Relaxed structures: In4AsSb3

One point defect at a time was put into In4AsSb3: In-on-As antisite; Sb-on-As antisite; In-on-Sb antisite (site 2 of 2). The perfect cell has 32 atoms. Its lattice was held, and the atoms relaxed.

In4AsSb3 (I-42m), relaxed in SG4 (VASP):
{"group": "I-42m", "cell": {"a": 6.408, "c": 12.797}, "sites": [["As", "2b", 0, 0, 0.5], ["In", "8i", 0.2384, 0.2384, 0.3794], ["Sb", "2a", 0, 0, 0], ["Sb", "4d", 0, 0.5, 0.25]]}

A neutral In-on-As antisite in In4AsSb3 (I-42m), 32-atom cell, relaxed in r2SCAN (our DFT code):
{"group": "I-4m2", "cell": {"a": 9.118, "c": 25.754}, "sites": [["As", "2b", 0, 0, 0.5], ["As", "2c", 0, 0.5, 0.25], ["As", "2d", 0, 0.5, 0.75], ["In", "2a", 0, 0, 0], ["In", "8i", 0, 0.2387, 0.4406], ["In", "8i", 0, 0.2439, 0.9331], ["In", "8i", 0, 0.255, 0.6935], ["In", "8i", 0, 0.2662, 0.1881], ["Sb", "4e", 0, 0, 0.2445], ["Sb", "4f", 0, 0.5, 0.5017], ["Sb", "16j", 0.2442, 0.2445, 0.3732]]}

A neutral In-on-As antisite in In4AsSb3 (I-42m), 32-atom cell, relaxed in PBEsol (our DFT code):
{"group": "I-4m2", "cell": {"a": 9.07, "c": 25.617}, "sites": [["As", "2b", 0, 0, 0.5], ["As", "2c", 0, 0.5, 0.25], ["As", "2d", 0, 0.5, 0.75], ["In", "2a", 0, 0, 0], ["In", "8i", 0, 0.2391, 0.4408], ["In", "8i", 0, 0.2437, 0.9332], ["In", "8i", 0, 0.2546, 0.6936], ["In", "8i", 0, 0.2664, 0.1879], ["Sb", "4e", 0, 0, 0.2442], ["Sb", "4f", 0, 0.5, 0.5018], ["Sb", "16j", 0.2442, 0.2442, 0.3733]]}

A neutral In-on-As antisite in In4AsSb3 (I-42m), 32-atom cell, relaxed in SG4 (VASP):
{"group": "I-4m2", "cell": {"a": 9.063, "c": 25.594}, "sites": [["As", "2b", 0, 0, 0.5], ["As", "2c", 0, 0.5, 0.25], ["As", "2d", 0, 0.5, 0.75], ["In", "2a", 0, 0, 0], ["In", "8i", 0, 0.2391, 0.441], ["In", "8i", 0, 0.2437, 0.9328], ["In", "8i", 0, 0.2542, 0.6939], ["In", "8i", 0, 0.267, 0.1878], ["Sb", "4e", 0, 0, 0.2436], ["Sb", "4f", 0, 0.5, 0.5021], ["Sb", "16j", 0.2436, 0.2438, 0.3733]]}

A neutral Sb-on-As antisite in In4AsSb3 (I-42m), 32-atom cell, relaxed in r2SCAN (our DFT code):
{"group": "I-4m2", "cell": {"a": 9.118, "c": 25.754}, "sites": [["As", "2b", 0, 0, 0.5], ["As", "2c", 0, 0.5, 0.25], ["As", "2d", 0, 0.5, 0.75], ["In", "8i", 0, 0.2378, 0.4398], ["In", "8i", 0, 0.2493, 0.9362], ["In", "8i", 0, 0.2585, 0.6914], ["In", "8i", 0, 0.263, 0.189], ["Sb", "2a", 0, 0, 0], ["Sb", "4e", 0, 0, 0.2477], ["Sb", "4f", 0, 0.5, 0.0002], ["Sb", "16j", 0.247, 0.2474, 0.3739]]}

A neutral Sb-on-As antisite in In4AsSb3 (I-42m), 32-atom cell, relaxed in PBEsol (our DFT code):
{"group": "I-4m2", "cell": {"a": 9.07, "c": 25.617}, "sites": [["As", "2b", 0, 0, 0.5], ["As", "2c", 0, 0.5, 0.25], ["As", "2d", 0, 0.5, 0.75], ["In", "8i", 0, 0.2379, 0.4399], ["In", "8i", 0, 0.2494, 0.9361], ["In", "8i", 0, 0.2584, 0.6914], ["In", "8i", 0, 0.2631, 0.189], ["Sb", "2a", 0, 0, 0], ["Sb", "4e", 0, 0, 0.2476], ["Sb", "4f", 0, 0.5, 0.0002], ["Sb", "16j", 0.2469, 0.2473, 0.3739]]}

A neutral Sb-on-As antisite in In4AsSb3 (I-42m), 32-atom cell, relaxed in SG4 (VASP):
{"group": "I-4m2", "cell": {"a": 9.063, "c": 25.594}, "sites": [["As", "2b", 0, 0, 0.5], ["As", "2c", 0, 0.5, 0.25], ["As", "2d", 0, 0.5, 0.75], ["In", "8i", 0, 0.2376, 0.4399], ["In", "8i", 0, 0.2495, 0.9361], ["In", "8i", 0, 0.2584, 0.6915], ["In", "8i", 0, 0.2633, 0.189], ["Sb", "2a", 0, 0, 0], ["Sb", "4e", 0, 0, 0.2475], ["Sb", "4f", 0, 0.5, 0.0003], ["Sb", "16j", 0.2468, 0.2472, 0.3739]]}

A neutral In-on-Sb antisite (site 2 of 2) in In4AsSb3 (I-42m), 32-atom cell, relaxed in r2SCAN (our DFT code):
{"group": "I-4", "cell": {"a": 9.118, "c": 25.754}, "sites": [["As", "8g", 0.2473, 0.2474, 0.6259], ["In", "2a", 0, 0, 0], ["In", "8g", 0.0113, 0.7543, 0.932], ["In", "8g", 0.0116, 0.7498, 0.4358], ["In", "8g", 0.0117, 0.2529, 0.1846], ["In", "8g", 0.0117, 0.2466, 0.6874], ["Sb", "2b", 0, 0, 0.5], ["Sb", "2c", 0, 0.5, 0.25], ["Sb", "2d", 0, 0.5, 0.75], ["Sb", "4e", 0, 0, 0.2471], ["Sb", "4f", 0, 0.5, 0.5012], ["Sb", "8g", 0.247, 0.2473, 0.3741]]}

A neutral In-on-Sb antisite (site 2 of 2) in In4AsSb3 (I-42m), 32-atom cell, relaxed in PBEsol (our DFT code):
{"group": "I-4", "cell": {"a": 9.07, "c": 25.617}, "sites": [["As", "8g", 0.2472, 0.2476, 0.6257], ["In", "2a", 0, 0, 0], ["In", "8g", 0.0108, 0.7545, 0.9322], ["In", "8g", 0.0115, 0.7496, 0.4359], ["In", "8g", 0.0117, 0.2531, 0.1844], ["In", "8g", 0.0118, 0.2464, 0.6874], ["Sb", "2b", 0, 0, 0.5], ["Sb", "2c", 0, 0.5, 0.25], ["Sb", "2d", 0, 0.5, 0.75], ["Sb", "4e", 0, 0, 0.2469], ["Sb", "4f", 0, 0.5, 0.5013], ["Sb", "8g", 0.2468, 0.2471, 0.3741]]}

A neutral In-on-Sb antisite (site 2 of 2) in In4AsSb3 (I-42m), 32-atom cell, relaxed in SG4 (VASP):
{"group": "I-4", "cell": {"a": 9.063, "c": 25.594}, "sites": [["As", "8g", 0.2469, 0.2473, 0.6257], ["In", "2a", 0, 0, 0], ["In", "8g", 0.0108, 0.7544, 0.9318], ["In", "8g", 0.0116, 0.7495, 0.4359], ["In", "8g", 0.012, 0.2461, 0.6875], ["In", "8g", 0.012, 0.2533, 0.1843], ["Sb", "2b", 0, 0, 0.5], ["Sb", "2c", 0, 0.5, 0.25], ["Sb", "2d", 0, 0.5, 0.75], ["Sb", "4e", 0, 0, 0.2466], ["Sb", "4f", 0, 0.5, 0.5015], ["Sb", "8g", 0.2465, 0.2469, 0.374]]}
